Computed properties of NbFe (Cmmm)

This crystal was built from NbMn (Cmmm; itself made from Mo by substitution) by replacing Mn by Fe.

How was it computed?
We optimised the atoms and lattice with plane-wave PBEsol in VASP, keeping the symmetry. We then ran r2SCAN (VASP) on the result.

Computing times, on virtual CPUs of a shared server
Method | k-points | One run
PBEsol (VASP) | 14×14×9 | 2.5 min on 1 CPU
r2SCAN (VASP) | 14×14×9 | 6.1 min on 1 CPU
One run is the wall time to compute the 2-atom cell from scratch, at fixed geometry with those k-points, plus any analysis of its bands, orbitals and charges, which differs between methods.

A machine-learned potential finds that this structure, once disturbed, distorts and gains at least 52 meV per atom. The density of states is a broadened average over interpolated bands, and can be 20% or more from the value at the Fermi level itself. Bulk NbFe was computed with parallel spins. At its relaxed geometry under PBEsol, the lower of two antiparallel starts ends about 35 meV per magnetic atom lower, so the moment, gap and stability given are not the ground state's.

Where are the atoms?
data_NbFe
_symmetry_space_group_name_H-M 'Cmmm'
_symmetry_Int_Tables_number 65
_cell_length_a 3.215
_cell_length_b 4.308
_cell_length_c 4.06
_cell_angle_alpha 90
_cell_angle_beta 90
_cell_angle_gamma 90
loop_
_atom_site_label
_atom_site_fract_x
_atom_site_fract_y
_atom_site_fract_z
Fe1 0 0.5 0.5
Nb1 0 0 0

What does the calculation predict?
Property | Method and value
Formation energy (eV/atom) | PBEsol gives 0.045
Spin moment per atom (μB) | PBEsol gives 0.76, r2SCAN gives 0.93
Volume per atom (Å³) | PBEsol gives 14.06
Density of states at E_F (states/eV per atom) | PBEsol gives 0.82, r2SCAN gives 0.67

It has no band gap in PBEsol, and the states at the Fermi level are mainly Fe d and Nb d. The machine-learned potential SevenNet-l3i5 has no result, as it relaxes the parent to another structure.

What has been measured?
A sample of this composition has been made, with a cell that fits R-3m (Kripyakevich et al., 1967).

What is known of its stability?
In PBEsol it is unstable against its elements.